Relaxed structures: Sr2HfSnO6

In Sr2HfSnO6, every Sr atom was replaced by Ca or Ba. Each began in the structure of Sr2HfSnO6, and the atoms and the lattice relaxed within its symmetry.

Sr2HfSnO6 (C2/m), relaxed in r2SCAN+rVV10 (our DFT code):
{"group": "C2/m", "cell": {"a": 9.915, "b": 5.737, "c": 5.769, "beta": 125.5}, "sites": [["Hf", "2a", 0, 0, 0], ["O", "4i", 0.2491, 0.5, 0.8214], ["O", "8j", 0.0391, 0.2506, 0.2901], ["Sn", "2d", 0, 0.5, 0.5], ["Sr", "4i", 0.2495, 0, 0.7423]]}

Sr2HfSnO6 (C2/m), relaxed in AM05 (SIESTA):
{"group": "C2/m", "cell": {"a": 9.965, "b": 5.766, "c": 5.795, "beta": 125.51}, "sites": [["Hf", "2a", 0, 0, 0], ["O", "4i", 0.2489, 0, 0.1735], ["O", "8j", 0.0413, 0.2489, 0.2903], ["Sn", "2d", 0, 0.5, 0.5], ["Sr", "4i", 0.2497, 0, 0.7412]]}

Ca2HfSnO6 (C2/m), relaxed in PBEsol (our DFT code):
{"group": "C2/m", "cell": {"a": 9.695, "b": 5.676, "c": 5.61, "beta": 125.13}, "sites": [["Ca", "4i", 0.2493, 0, 0.7253], ["Hf", "2a", 0, 0, 0], ["O", "4i", 0.2498, 0.5, 0.8624], ["O", "8j", 0.0629, 0.2501, 0.3138], ["Sn", "2d", 0, 0.5, 0.5]]}

Ca2HfSnO6 (C2/m), relaxed in r2SCAN+rVV10 (our DFT code):
{"group": "C2/m", "cell": {"a": 9.689, "b": 5.665, "c": 5.615, "beta": 125.18}, "sites": [["Ca", "4i", 0.2492, 0, 0.7272], ["Hf", "2a", 0, 0, 0], ["O", "4i", 0.2491, 0.5, 0.8592], ["O", "8j", 0.0613, 0.2506, 0.3127], ["Sn", "2d", 0, 0.5, 0.5]]}

Ca2HfSnO6 (C2/m), relaxed in AM05 (SIESTA):
{"group": "C2/m", "cell": {"a": 9.747, "b": 5.693, "c": 5.637, "beta": 125.2}, "sites": [["Ca", "4i", 0.2497, 0, 0.726], ["Hf", "2a", 0, 0, 0], ["O", "4i", 0.2485, 0, 0.1362], ["O", "8j", 0.0632, 0.249, 0.3125], ["Sn", "2d", 0, 0.5, 0.5]]}

Ca2HfSnO6 (C2/m), held on the lattice of Sr2HfSnO6, relaxed in PBEsol (our DFT code):
{"group": "C2/m", "cell": {"a": 9.914, "b": 5.74, "c": 5.767, "beta": 125.48}, "sites": [["Ca", "4i", 0.2493, 0, 0.7244], ["Hf", "2a", 0, 0, 0], ["O", "4i", 0.2496, 0, 0.1422], ["O", "8j", 0.0606, 0.25, 0.3109], ["Sn", "2d", 0, 0.5, 0.5]]}

Ca2HfSnO6 (C2/m), held on the lattice of Sr2HfSnO6, relaxed in r2SCAN+rVV10 (our DFT code):
{"group": "C2/m", "cell": {"a": 9.915, "b": 5.737, "c": 5.769, "beta": 125.5}, "sites": [["Ca", "4i", 0.2493, 0, 0.7267], ["Hf", "2a", 0, 0, 0], ["O", "4i", 0.2496, 0.5, 0.8544], ["O", "8j", 0.0588, 0.2505, 0.3098], ["Sn", "2d", 0, 0.5, 0.5]]}

Ca2HfSnO6 (C2/m), held on the lattice of Sr2HfSnO6, relaxed in AM05 (SIESTA):
{"group": "C2/m", "cell": {"a": 9.965, "b": 5.766, "c": 5.795, "beta": 125.51}, "sites": [["Ca", "4i", 0.2497, 0, 0.7249], ["Hf", "2a", 0, 0, 0], ["O", "4i", 0.2479, 0, 0.1408], ["O", "8j", 0.0608, 0.2488, 0.3094], ["Sn", "2d", 0, 0.5, 0.5]]}
